Relaxed structures: MgRhNiIn

One point defect at a time was put into MgRhNiIn: Mg vacancy; In-on-Ni antisite; H interstitial. The perfect cell has 32 atoms. Its lattice was held, and the atoms relaxed.

A neutral Mg vacancy in MgRhNiIn (F-43m), 32-atom cell, relaxed in r2SCAN:
{"group": "F-43m", "cell": {"a": 12.437}, "sites": [["In", "4c", 0.25, 0.25, 0.25], ["In", "4d", 0.25, 0.25, 0.75], ["In", "24f", 0, 0, 0.2464], ["Mg", "4b", 0, 0, 0.5], ["Mg", "24g", 0, 0.25, 0.75], ["Ni", "16e", 0.1242, 0.1242, 0.6242], ["Ni", "16e", 0.1245, 0.1245, 0.1245], ["Rh", "16e", 0.1241, 0.1241, 0.3759], ["Rh", "16e", 0.1246, 0.1246, 0.8754]]}

A neutral Mg vacancy in MgRhNiIn (F-43m), 32-atom cell, relaxed in PBEsol:
{"group": "F-43m", "cell": {"a": 12.392}, "sites": [["In", "4c", 0.25, 0.25, 0.25], ["In", "4d", 0.25, 0.25, 0.75], ["In", "24f", 0, 0, 0.2469], ["Mg", "4b", 0, 0, 0.5], ["Mg", "24g", 0.0001, 0.25, 0.75], ["Ni", "16e", 0.1239, 0.1239, 0.1239], ["Ni", "16e", 0.1242, 0.1242, 0.6242], ["Rh", "16e", 0.124, 0.124, 0.876], ["Rh", "16e", 0.1241, 0.1241, 0.3759]]}

A neutral In-on-Ni antisite in MgRhNiIn (F-43m), 32-atom cell, relaxed in r2SCAN:
{"group": "F-43m", "cell": {"a": 12.437}, "sites": [["In", "4d", 0.25, 0.25, 0.75], ["In", "16e", 0.1191, 0.1191, 0.8809], ["In", "16e", 0.1264, 0.1264, 0.3736], ["Mg", "16e", 0.1189, 0.1189, 0.6189], ["Mg", "16e", 0.1267, 0.1267, 0.1267], ["Ni", "4c", 0.25, 0.25, 0.25], ["Ni", "24f", 0, 0, 0.2505], ["Rh", "4a", 0, 0, 0], ["Rh", "4b", 0, 0, 0.5], ["Rh", "24g", 0.0045, 0.25, 0.75]]}

A neutral In-on-Ni antisite in MgRhNiIn (F-43m), 32-atom cell, relaxed in PBEsol:
{"group": "F-43m", "cell": {"a": 12.392}, "sites": [["In", "4d", 0.25, 0.25, 0.75], ["In", "16e", 0.1192, 0.1192, 0.8808], ["In", "16e", 0.1263, 0.1263, 0.3737], ["Mg", "16e", 0.1189, 0.1189, 0.6189], ["Mg", "16e", 0.1267, 0.1267, 0.1267], ["Ni", "4c", 0.25, 0.25, 0.25], ["Ni", "24f", 0, 0, 0.2504], ["Rh", "4a", 0, 0, 0], ["Rh", "4b", 0, 0, 0.5], ["Rh", "24g", 0.0045, 0.25, 0.75]]}

A neutral H interstitial in MgRhNiIn (F-43m), 32-atom cell, relaxed in r2SCAN:
33
Lattice="0 6.2187 6.2187 6.2187 0 6.2187 6.2187 6.2187 0" pbc="T T T"
Mg 0.005 0.015 0.018
Mg 3.098 3.111 0.013
Rh 1.557 1.558 1.58
Rh 4.664 4.717 1.578
Mg 6.23 3.111 3.144
Mg 3.104 6.234 3.138
In 6.229 6.227 3.143
Mg 9.321 6.211 3.14
Mg 6.209 9.333 3.123
In 3.066 3.114 3.176
Rh 4.662 1.558 4.685
Rh 1.555 4.693 4.688
Ni 4.663 4.666 4.686
Rh 7.773 4.657 4.688
Rh 4.666 7.777 4.69
Ni 7.773 7.76 4.688
In 6.212 3.111 6.248
In 3.105 6.22 6.238
Mg 6.226 6.211 6.235
In 9.318 6.227 6.232
In 6.262 9.333 6.199
Mg 9.338 9.333 6.252
Rh 4.664 4.677 7.797
Ni 7.775 4.666 7.797
Ni 4.664 7.681 7.797
Rh 7.771 7.777 7.795
Ni 10.883 7.76 7.797
H 4.664 9.268 7.797
Ni 7.772 10.885 7.796
In 9.334 9.329 9.345
In 6.223 6.22 9.356
Ni 7.773 7.783 10.906
Ni 10.883 10.885 10.907

A neutral H interstitial in MgRhNiIn (F-43m), 32-atom cell, relaxed in PBEsol:
33
Lattice="0 6.196 6.196 6.196 0 6.196 6.196 6.196 0" pbc="T T T"
Mg 0.007 0.016 0.016
Mg 3.089 3.099 0.014
Rh 1.552 1.552 1.574
Rh 4.647 4.71 1.572
Mg 6.205 3.099 3.131
Mg 3.091 6.212 3.129
In 6.208 6.206 3.134
Mg 9.285 6.187 3.13
Mg 6.187 9.299 3.112
In 3.06 3.103 3.16
Rh 4.645 1.552 4.667
Ni 4.647 4.649 4.669
Rh 7.745 4.637 4.67
Rh 1.549 4.671 4.67
Rh 4.649 7.748 4.674
Ni 7.745 7.736 4.67
In 6.189 3.099 6.226
In 3.092 6.196 6.213
Mg 6.205 6.187 6.21
In 9.282 6.206 6.207
In 6.234 9.299 6.181
Mg 9.303 9.299 6.228
Ni 7.747 4.649 7.769
Rh 4.647 4.661 7.768
Ni 4.647 7.642 7.768
Rh 7.742 7.748 7.767
Ni 10.843 7.73 7.768
H 4.647 9.236 7.768
Ni 7.743 10.845 7.768
In 6.202 6.196 9.324
In 9.301 9.295 9.31
Ni 7.745 7.757 10.866
Ni 10.843 10.845 10.868
